Relaxed structures: MoRu4

Biaxial strain was applied to MoRu4 in the (0001) plane. Positive strain is tensile. The atoms and the rest of the lattice relaxed, so that the only stress is the imposed one.

MoRu4 (P-6m2), relaxed in PBEsol (VASP):
{"group": "P-6m2", "cell": {"a": 2.71, "c": 21.564}, "sites": [["Mo", "2i", "2/3", "1/3", 0.299], ["Ru", "1c", "1/3", "2/3", 0], ["Ru", "1f", "2/3", "1/3", 0.5], ["Ru", "2h", "1/3", "2/3", 0.1963], ["Ru", "2h", "1/3", "2/3", 0.4018], ["Ru", "2i", "2/3", "1/3", 0.0977]]}

MoRu4 (P-6m2), -2% biaxial strain in the (0001) plane, relaxed in PBEsol (VASP):
{"group": "P-6m2", "cell": {"a": 2.656, "c": 21.841}, "sites": [["Mo", "2i", "2/3", "1/3", 0.2988], ["Ru", "1c", "1/3", "2/3", 0], ["Ru", "1f", "2/3", "1/3", 0.5], ["Ru", "2h", "1/3", "2/3", 0.1958], ["Ru", "2h", "1/3", "2/3", 0.4021], ["Ru", "2i", "2/3", "1/3", 0.0976]]}

MoRu4 (P-6m2), -1% biaxial strain in the (0001) plane, relaxed in PBEsol (VASP):
{"group": "P-6m2", "cell": {"a": 2.683, "c": 21.7}, "sites": [["Mo", "2i", "2/3", "1/3", 0.2989], ["Ru", "1c", "1/3", "2/3", 0], ["Ru", "1f", "2/3", "1/3", 0.5], ["Ru", "2h", "1/3", "2/3", 0.1961], ["Ru", "2h", "1/3", "2/3", 0.402], ["Ru", "2i", "2/3", "1/3", 0.0976]]}

MoRu4 (P-6m2), +1% biaxial strain in the (0001) plane, relaxed in PBEsol (VASP):
{"group": "P-6m2", "cell": {"a": 2.738, "c": 21.43}, "sites": [["Mo", "2i", "2/3", "1/3", 0.299], ["Ru", "1c", "1/3", "2/3", 0], ["Ru", "1f", "2/3", "1/3", 0.5], ["Ru", "2h", "1/3", "2/3", 0.1965], ["Ru", "2h", "1/3", "2/3", 0.4017], ["Ru", "2i", "2/3", "1/3", 0.0976]]}

MoRu4 (P-6m2), +2% biaxial strain in the (0001) plane, relaxed in PBEsol (VASP):
{"group": "P-6m2", "cell": {"a": 2.765, "c": 21.297}, "sites": [["Mo", "2i", "2/3", "1/3", 0.299], ["Ru", "1c", "1/3", "2/3", 0], ["Ru", "1f", "2/3", "1/3", 0.5], ["Ru", "2h", "1/3", "2/3", 0.1967], ["Ru", "2h", "1/3", "2/3", 0.4016], ["Ru", "2i", "2/3", "1/3", 0.0976]]}

MoRu4 (P-6m2), +2% biaxial strain in the (0001) plane, other dimensions held, relaxed in PBEsol (VASP):
{"group": "P-6m2", "cell": {"a": 2.765, "c": 21.563}, "sites": [["Mo", "2i", "2/3", "1/3", 0.2989], ["Ru", "1c", "1/3", "2/3", 0], ["Ru", "1f", "2/3", "1/3", 0.5], ["Ru", "2h", "1/3", "2/3", 0.1964], ["Ru", "2h", "1/3", "2/3", 0.4018], ["Ru", "2i", "2/3", "1/3", 0.0975]]}
